Relaxed structures: W3AlC2

A uniaxial stress strained W3AlC2 along [0001]. Positive strain is tensile. Indices refer to the conventional cell of the ordered crystal (P63/mmc). The atoms and the rest of the lattice relaxed, so that the only stress is the imposed one.

W3AlC2 (P63/mmc), -0.8% uniaxial strain along [0001], relaxed in PBEsol (VASP):
{"group": "P6_3/mmc", "cell": {"a": 3.043, "c": 18.386}, "sites": [["Al", "2b", 0, 0, 0.25], ["C", "4f", "1/3", "2/3", 0.5698], ["W", "2a", 0, 0, 0], ["W", "4f", "1/3", "2/3", 0.132]]}

W3AlC2 (P63/mmc), -1.6% uniaxial strain along [0001], relaxed in PBEsol (VASP):
{"group": "P6_3/mmc", "cell": {"a": 3.05, "c": 18.238}, "sites": [["Al", "2b", 0, 0, 0.25], ["C", "4f", "1/3", "2/3", 0.5699], ["W", "2a", 0, 0, 0], ["W", "4f", "1/3", "2/3", 0.1323]]}

W3AlC2 (P63/mmc), -2.4% uniaxial strain along [0001], relaxed in PBEsol (VASP):
{"group": "P6_3/mmc", "cell": {"a": 3.058, "c": 18.09}, "sites": [["Al", "2b", 0, 0, 0.25], ["C", "4f", "1/3", "2/3", 0.5701], ["W", "2a", 0, 0, 0], ["W", "4f", "1/3", "2/3", 0.1325]]}

W3AlC2 (P63/mmc), -2.4% uniaxial strain along [0001], other dimensions held, relaxed in PBEsol (VASP):
{"group": "P6_3/mmc", "cell": {"a": 3.035, "c": 18.09}, "sites": [["Al", "2b", 0, 0, 0.25], ["C", "4f", "1/3", "2/3", 0.5702], ["W", "2a", 0, 0, 0], ["W", "4f", "1/3", "2/3", 0.1331]]}
